Relaxed structures: In3Al2N2As3

Biaxial strain was applied to In3Al2N2As3 in the (0001) plane. Positive strain is tensile. Indices refer to the conventional cell of the ordered crystal (R3m). The atoms and the rest of the lattice relaxed, so that the only stress is the imposed one.

In3Al2N2As3 (R3m), relaxed in PBEsol (VASP):
{"group": "R3m", "cell": {"a": 3.857, "c": 47.804}, "sites": [["Al", "3a", 0, 0, 0.4134], ["Al", "3a", 0, 0, 0.596], ["As", "3a", 0, 0, 0.0603], ["As", "3a", 0, 0, 0.2441], ["As", "3a", 0, 0, 0.6473], ["In", "3a", 0, 0, 0.0064], ["In", "3a", 0, 0, 0.1886], ["In", "3a", 0, 0, 0.7982], ["N", "3a", 0, 0, 0.4524], ["N", "3a", 0, 0, 0.8433]]}

In3Al2N2As3 (R3m), -1.2% biaxial strain in the (0001) plane, relaxed in r2SCAN (VASP):
{"group": "R3m", "cell": {"a": 3.826, "c": 48.038}, "sites": [["Al", "3a", 0, 0, 0.4037], ["Al", "3a", 0, 0, 0.5868], ["As", "3a", 0, 0, 0.3529], ["As", "3a", 0, 0, 0.7557], ["As", "3a", 0, 0, 0.9398], ["In", "3a", 0, 0, 0.2017], ["In", "3a", 0, 0, 0.8109], ["In", "3a", 0, 0, 0.9936], ["N", "3a", 0, 0, 0.1568], ["N", "3a", 0, 0, 0.548]]}

In3Al2N2As3 (R3m), -1.2% biaxial strain in the (0001) plane, relaxed in PBEsol (VASP):
{"group": "R3m", "cell": {"a": 3.811, "c": 48.163}, "sites": [["Al", "3a", 0, 0, 0.4038], ["Al", "3a", 0, 0, 0.5864], ["As", "3a", 0, 0, 0.3529], ["As", "3a", 0, 0, 0.7562], ["As", "3a", 0, 0, 0.9399], ["In", "3a", 0, 0, 0.2016], ["In", "3a", 0, 0, 0.8113], ["In", "3a", 0, 0, 0.9932], ["N", "3a", 0, 0, 0.1568], ["N", "3a", 0, 0, 0.5477]]}

In3Al2N2As3 (R3m), +1.2% biaxial strain in the (0001) plane, relaxed in r2SCAN (VASP):
{"group": "R3m", "cell": {"a": 3.919, "c": 47.363}, "sites": [["Al", "3a", 0, 0, 0.404], ["Al", "3a", 0, 0, 0.5872], ["As", "3a", 0, 0, 0.3524], ["As", "3a", 0, 0, 0.7551], ["As", "3a", 0, 0, 0.9395], ["In", "3a", 0, 0, 0.202], ["In", "3a", 0, 0, 0.8111], ["In", "3a", 0, 0, 0.9943], ["N", "3a", 0, 0, 0.1565], ["N", "3a", 0, 0, 0.5479]]}

In3Al2N2As3 (R3m), +1.2% biaxial strain in the (0001) plane, relaxed in PBEsol (VASP):
{"group": "R3m", "cell": {"a": 3.903, "c": 47.449}, "sites": [["Al", "3a", 0, 0, 0.4132], ["Al", "3a", 0, 0, 0.5959], ["As", "3a", 0, 0, 0.0605], ["As", "3a", 0, 0, 0.2444], ["As", "3a", 0, 0, 0.6476], ["In", "3a", 0, 0, 0.006], ["In", "3a", 0, 0, 0.1885], ["In", "3a", 0, 0, 0.7981], ["N", "3a", 0, 0, 0.4525], ["N", "3a", 0, 0, 0.8434]]}

In3Al2N2As3 (R3m), +2.4% biaxial strain in the (0001) plane, relaxed in r2SCAN (VASP):
{"group": "R3m", "cell": {"a": 3.965, "c": 47.038}, "sites": [["Al", "3a", 0, 0, 0.4126], ["Al", "3a", 0, 0, 0.5959], ["As", "3a", 0, 0, 0.0607], ["As", "3a", 0, 0, 0.2452], ["As", "3a", 0, 0, 0.6478], ["In", "3a", 0, 0, 0.0053], ["In", "3a", 0, 0, 0.1888], ["In", "3a", 0, 0, 0.7978], ["N", "3a", 0, 0, 0.4522], ["N", "3a", 0, 0, 0.8436]]}

In3Al2N2As3 (R3m), +2.4% biaxial strain in the (0001) plane, relaxed in PBEsol (VASP):
{"group": "R3m", "cell": {"a": 3.949, "c": 47.1}, "sites": [["Al", "3a", 0, 0, 0.4042], ["Al", "3a", 0, 0, 0.5871], ["As", "3a", 0, 0, 0.3522], ["As", "3a", 0, 0, 0.7553], ["As", "3a", 0, 0, 0.9393], ["In", "3a", 0, 0, 0.2021], ["In", "3a", 0, 0, 0.8116], ["In", "3a", 0, 0, 0.9944], ["N", "3a", 0, 0, 0.1564], ["N", "3a", 0, 0, 0.5474]]}

In3Al2N2As3 (R3m), +2.4% biaxial strain in the (0001) plane, other dimensions held, relaxed in r2SCAN (VASP):
{"group": "R3m", "cell": {"a": 3.965, "c": 47.698}, "sites": [["Al", "3a", 0, 0, 0.4128], ["Al", "3a", 0, 0, 0.5961], ["As", "3a", 0, 0, 0.0606], ["As", "3a", 0, 0, 0.2451], ["As", "3a", 0, 0, 0.6478], ["In", "3a", 0, 0, 0.0056], ["In", "3a", 0, 0, 0.1889], ["In", "3a", 0, 0, 0.798], ["N", "3a", 0, 0, 0.4519], ["N", "3a", 0, 0, 0.8434]]}

In3Al2N2As3 (R3m), +2.4% biaxial strain in the (0001) plane, other dimensions held, relaxed in PBEsol (VASP):
{"group": "R3m", "cell": {"a": 3.949, "c": 47.804}, "sites": [["Al", "3a", 0, 0, 0.404], ["Al", "3a", 0, 0, 0.5869], ["As", "3a", 0, 0, 0.3522], ["As", "3a", 0, 0, 0.7554], ["As", "3a", 0, 0, 0.9395], ["In", "3a", 0, 0, 0.2019], ["In", "3a", 0, 0, 0.8115], ["In", "3a", 0, 0, 0.9941], ["N", "3a", 0, 0, 0.1567], ["N", "3a", 0, 0, 0.5477]]}
